Magnetic moments of GdNiHg2Ga2 (Cmcm)

The starting structure is that of LuNiGa4 (Cmcm), with Lu replaced by Gd, and the Ga on one of its sites replaced by Hg.

VASP relaxed the atoms and the lattice in PBE+U, with PBE PAW potentials (Ni_pv, Ga_d, Gd, Hg), a 520 eV cutoff, Gaussian smearing of 0.1 eV, U = 6 eV on Gd f and 6×6×4 k-points along the computed cell's own vectors. The spins are collinear and spin–orbit coupling is left out, so no moment has an orbital part. An atom's moment is the part within a sphere round it, so the atoms' moments needn't add up to the cell's. In a test, a search of spin orders like the one below ended with antiparallel spins for three in four known antiferromagnets, and with parallel ones for seven in eight ferromagnets.

Computing times, on virtual CPUs of a shared Intel Xeon server
Method | k-points | Work | Runs | Total CPU time
PBE+U (VASP) | 6×6×4 | 1 cell of 12 atoms, relaxed | 6 | 18 h
A total includes any relaxation, mostly from another method's geometry, and further runs for band edges, spin states, other properties or references, whose cells and meshes can differ.

The PBE+U formation energy is against the pure elements, each relaxed by the same method, and has no fitted corrections. In a test on known compounds, such values lay typically 0.05 eV per atom from measured enthalpies, and over 0.18 in one case of ten. It doesn't show whether the crystal is stable against other compounds.

The crystal is orthorhombic, Cmcm (No. 63), with a = 4.390 Å, b = 15.957 Å, c = 6.960 Å. These and the sites are of the conventional cell, and the computed one has 12 atoms.

Element | Site | Position | Spin moment in PBE+U (μB)
Ni | 4c | 0, 0.2177, 3/4 | −0.02
Ga | 4b | 0, 1/2, 0 | −0.01
Ga | 4c | 0, 0.0694, 3/4 | 0.00
Gd | 4c | 0, 0.1174, 1/4 | 6.93
Hg | 8f | 0, 0.3218, 0.0386 | 0.00

Net spin moment of the 12-atom cell: PBE+U gives 14.51 μB
Formation energy: PBE+U gives −0.217 eV/atom
Volume: PBE+U gives 20.31 Å³ per atom

In PBE+U the state given has parallel spins, and no gap or one of under 0.1 eV. Its spins started with sizes of 1.5 μB on Ni and 7 μB on Gd. The crystal was first relaxed from a start with the spin of Gd opposed to those of the 3d metals, and two other patterns of signs were then tried at that geometry. The first state is the one given. The nearest other had antiparallel spins that cancel, and lay within 1 meV per atom of Gd of it, above or below. So small a difference leaves the true order open. The relaxation kept the symmetry of the atoms and their starting spins. Any distortions of under 0.02 Å were then averaged out.